Relaxed structures: V3Cr3Mn2

In V3Cr3Mn2, one Cr atom in 12 (next to 2 Cr and 6 V) was replaced by Co, Ni or Sn. All runs used one cell of 32 atoms, in which the atoms and the lattice relaxed.

V3Cr3Mn2 (Pmmm), relaxed in r2SCAN:
{"group": "Pmmm", "cell": {"a": 4.031, "b": 4.056, "c": 5.713}, "sites": [["Cr", "1h", 0.5, 0.5, 0.5], ["Cr", "2r", 0, 0.5, 0.2533], ["Mn", "2s", 0.5, 0, 0.2524], ["V", "1a", 0, 0, 0], ["V", "1c", 0, 0, 0.5], ["V", "1f", 0.5, 0.5, 0]]}

V3Cr3Mn2 (Pmmm), relaxed in PBEsol:
{"group": "Pmmm", "cell": {"a": 4.007, "b": 4.032, "c": 5.68}, "sites": [["Cr", "1h", 0.5, 0.5, 0.5], ["Cr", "2r", 0, 0.5, 0.2528], ["Mn", "2s", 0.5, 0, 0.252], ["V", "1a", 0, 0, 0], ["V", "1c", 0, 0, 0.5], ["V", "1f", 0.5, 0.5, 0]]}

V3Cr3Mn2 (Pmmm), relaxed in HSE06:
{"group": "Pmmm", "cell": {"a": 4.011, "b": 4.032, "c": 5.676}, "sites": [["Cr", "1h", 0.5, 0.5, 0.5], ["Cr", "2r", 0, 0.5, 0.2541], ["Mn", "2s", 0.5, 0, 0.2529], ["V", "1a", 0, 0, 0], ["V", "1c", 0, 0, 0.5], ["V", "1f", 0.5, 0.5, 0]]}

Co substituting for Cr (next to 2 Cr and 6 V) in V3Cr3Mn2 (Pmmm), 1 in 12, spin-polarized, relaxed in r2SCAN (doubtful):
32
Lattice="-8.3284 0 0 4.1642 4.1819 5.9293 -4.1642 4.1819 -5.9293" pbc="T T T"
Mn -10.417 4.189 -4.447
Mn -6.24 4.189 -4.447
Cr -6.241 2.091 -2.961
Cr -2.088 2.091 -2.961
V -8.328 4.178 -2.966
V -4.164 4.205 -2.982
Cr -8.328 2.091 -1.477
Cr -4.164 2.091 -1.491
Mn -6.247 4.175 -1.474
Mn -2.082 4.175 -1.474
Cr -8.328 6.273 -1.489
Cr -4.164 6.273 -1.505
V 0 0.015 0.008
V -6.271 2.091 0.02
V -2.057 2.091 0.02
V -4.164 4.176 -0.011
V 0 4.167 0.008
V -6.249 6.273 0.001
V -2.079 6.273 0.001
Cr -4.164 2.091 1.477
Co 0 2.091 1.486
Mn -6.253 4.175 1.482
Mn -2.076 4.175 1.482
Cr -4.164 6.273 1.483
Cr 0 6.273 1.484
V 0 4.159 2.948
Cr -6.245 2.091 2.963
Cr -2.083 2.091 2.963
V -4.164 4.186 2.963
Mn -2.083 4.189 4.455
Mn 2.083 4.189 4.455
V 0 4.188 5.918

Co substituting for Cr (next to 2 Cr and 6 V) in V3Cr3Mn2 (Pmmm), 1 in 12, spin-polarized, relaxed in PBEsol:
32
Lattice="-8.0086 0 0 4.0043 4.0244 5.6781 -4.0043 4.0244 -5.6781" pbc="T T T"
Mn -10.027 4.044 -4.246
Mn -5.99 4.044 -4.246
Cr -5.999 2.012 -2.829
Cr -2.01 2.012 -2.829
V -8.009 4.016 -2.841
V -4.004 4.023 -2.836
Cr -9.977 6.037 -2.819
Cr -6.04 6.037 -2.819
Cr -4.004 6.037 -1.466
Cr -8.009 2.012 -1.419
Cr -4.004 2.012 -1.439
Mn -6.008 4.023 -1.429
Mn -2.001 4.023 -1.429
Cr -8.009 6.037 -1.438
V -5.998 2.012 -0.001
V -2.01 2.012 -0.001
V -8.009 4.036 -0.009
V -4.004 4.021 -0.006
V -6.006 6.037 0.004
V -2.003 6.037 0.004
V -8.009 8.037 -0.009
Cr -4.004 2.012 1.432
Co 0 2.012 1.417
Mn -6.023 4.005 1.432
Mn -1.986 4.005 1.432
Cr -4.004 6.037 1.433
Cr 0 6.037 1.431
V -4.004 4.033 2.838
V 0 4.026 2.842
Mn -2.004 4.026 4.249
Mn 2.004 4.026 4.249
V 0 4.027 5.673

Ni substituting for Cr (next to 2 Cr and 6 V) in V3Cr3Mn2 (Pmmm), 1 in 12, relaxed in r2SCAN:
32
Lattice="-8.0606 0 0 4.0303 4.0493 5.7135 -4.0303 4.0493 -5.7135" pbc="T T T"
Mn -10.095 4.072 -4.27
Mn -6.026 4.072 -4.27
V -8.061 4.038 -2.86
Cr -6.042 2.025 -2.848
Cr -2.019 2.025 -2.848
V -4.03 4.036 -2.846
Cr -10.032 6.074 -2.83
Cr -6.089 6.074 -2.83
Cr -4.03 2.025 -1.45
Cr -8.061 6.074 -1.451
Cr -4.03 6.074 -1.483
Cr -8.061 2.025 -1.428
Mn -6.047 4.046 -1.44
Mn -2.013 4.046 -1.44
V -6.027 2.025 -0.007
V -2.033 2.025 -0.007
V -4.03 4.048 -0.004
V -8.061 4.073 -0.016
V -6.041 6.074 0.005
V -2.019 6.074 0.005
V -8.061 8.075 -0.016
Cr -4.03 2.025 1.44
Ni 0 2.025 1.43
Mn -6.065 4.026 1.444
Mn -1.996 4.026 1.444
Cr -4.03 6.074 1.445
Cr 0 6.074 1.442
V -4.03 4.06 2.854
V 0 4.063 2.867
Mn -2.017 4.052 4.273
Mn 2.017 4.052 4.273
V 0 4.05 5.709

Ni substituting for Cr (next to 2 Cr and 6 V) in V3Cr3Mn2 (Pmmm), 1 in 12, relaxed in PBEsol:
32
Lattice="-8.0114 0 0 4.0057 4.0274 5.6809 -4.0057 4.0274 -5.6809" pbc="T T T"
Mn -10.031 4.048 -4.248
Mn -5.992 4.048 -4.248
Cr -6.004 2.014 -2.831
Cr -2.007 2.014 -2.831
V -8.011 4.017 -2.842
V -4.006 4.016 -2.831
Cr -9.972 6.041 -2.816
Cr -6.05 6.041 -2.816
Cr -4.006 6.041 -1.472
Cr -8.011 2.014 -1.419
Cr -4.006 2.014 -1.44
Mn -6.01 4.024 -1.43
Mn -2.001 4.024 -1.43
Cr -8.011 6.041 -1.439
V -5.992 2.014 -0.006
V -2.02 2.014 -0.006
V -8.011 4.048 -0.014
V -4.006 4.026 -0.005
V -6.005 6.041 0.003
V -2.006 6.041 0.003
V -8.011 8.034 -0.014
Cr -4.006 2.014 1.43
Ni 0 2.014 1.422
Mn -6.026 4.007 1.433
Mn -1.986 4.007 1.433
Cr -4.006 6.041 1.433
Cr 0 6.041 1.432
V -4.006 4.037 2.839
V 0 4.039 2.85
Mn -2.005 4.031 4.251
Mn 2.005 4.031 4.251
V 0 4.029 5.676

Sn substituting for Cr (next to 2 Cr and 6 V) in V3Cr3Mn2 (Pmmm), 1 in 12, relaxed in r2SCAN:
32
Lattice="-8.1276 0 0 4.0638 4.088 5.7641 -4.0638 4.088 -5.7641" pbc="T T T"
Mn -10.155 4.083 -4.311
Mn -6.101 4.083 -4.311
V -8.128 4.064 -2.897
V -4.064 3.986 -2.821
Cr -10.058 6.132 -2.819
Cr -6.198 6.132 -2.819
Cr -8.128 2.044 -1.461
Cr -4.064 2.044 -1.457
Mn -6.101 4.086 -1.455
Mn -2.026 4.086 -1.455
Cr -8.128 6.132 -1.471
Cr -4.064 6.132 -1.463
V -6.011 2.044 -0.059
V -2.117 2.044 -0.059
V -8.128 4.177 -0.058
V -8.128 8.087 -0.058
V -4.064 4.108 0.014
V -6.072 6.132 0.015
V -2.056 6.132 0.015
V -4.064 8.156 0.014
Cr -4.064 2.044 1.458
Sn 0 2.044 1.47
Mn -6.091 4.093 1.453
Mn -2.037 4.093 1.453
Cr -4.064 6.132 1.46
Cr 0 6.132 1.454
V -4.064 4.112 2.867
V 0 4.19 2.943
Cr -6.067 6.132 2.87
Cr -2.06 6.132 2.87
Mn -2.038 4.09 4.309
Mn 2.038 4.09 4.309

Sn substituting for Cr (next to 2 Cr and 6 V) in V3Cr3Mn2 (Pmmm), 1 in 12, relaxed in PBEsol:
32
Lattice="-8.076 0 0 4.038 4.0655 5.7299 -4.038 4.0655 -5.7299" pbc="T T T"
Mn -10.086 4.057 -4.289
Mn -6.066 4.057 -4.289
V -8.076 4.042 -2.879
V -4.038 3.962 -2.804
Cr -9.991 6.098 -2.802
Cr -6.161 6.098 -2.802
Cr -8.076 2.033 -1.453
Cr -8.076 6.098 -1.458
Cr -4.038 2.033 -1.446
Mn -6.062 4.063 -1.444
Mn -2.014 4.063 -1.444
Cr -4.038 6.098 -1.45
V -5.972 2.033 -0.059
V -2.104 2.033 -0.059
V -8.076 4.152 -0.057
V -8.076 8.045 -0.057
V -4.038 4.085 0.013
V -6.035 6.098 0.013
V -2.041 6.098 0.013
V -4.038 8.112 0.013
Cr -4.038 2.033 1.446
Mn -6.048 4.074 1.441
Mn -2.028 4.074 1.441
Cr -4.038 6.098 1.448
Cr 0 6.098 1.443
Sn 0 2.033 1.465
V -4.038 4.089 2.851
V 0 4.169 2.926
Cr -6.029 6.098 2.852
Cr -2.047 6.098 2.852
Mn -2.024 4.068 4.286
Mn 2.024 4.068 4.286

Sn substituting for Cr (next to 2 Cr and 6 V) in V3Cr3Mn2 (Pmmm), 1 in 12, relaxed in HSE06:
32
Lattice="-8.0927 0 0 4.0464 4.0658 5.734 -4.0464 4.0658 -5.734" pbc="T T T"
Mn -10.116 4.065 -4.284
Mn -6.07 4.065 -4.284
V -8.093 4.039 -2.885
V -4.046 3.961 -2.804
Cr -10.015 6.099 -2.803
Cr -6.17 6.099 -2.803
Cr -8.093 2.033 -1.454
Cr -4.046 2.033 -1.455
Cr -8.093 6.099 -1.472
Cr -4.046 6.099 -1.46
Mn -6.076 4.064 -1.448
Mn -2.017 4.064 -1.448
V -5.983 2.033 -0.062
V -2.109 2.033 -0.062
V -8.093 4.163 -0.062
V -8.093 8.035 -0.062
V -4.046 4.086 0.016
V -6.039 6.099 0.018
V -2.054 6.099 0.018
V -4.046 8.112 0.016
Mn -6.069 4.067 1.45
Mn -2.023 4.067 1.45
Cr 0 6.099 1.449
Cr -4.046 2.033 1.454
Sn 0 2.033 1.458
Cr -4.046 6.099 1.46
V -4.046 4.093 2.849
V 0 4.171 2.93
Cr -6.037 6.099 2.855
Cr -2.056 6.099 2.855
Mn -2.03 4.068 4.286
Mn 2.03 4.068 4.286
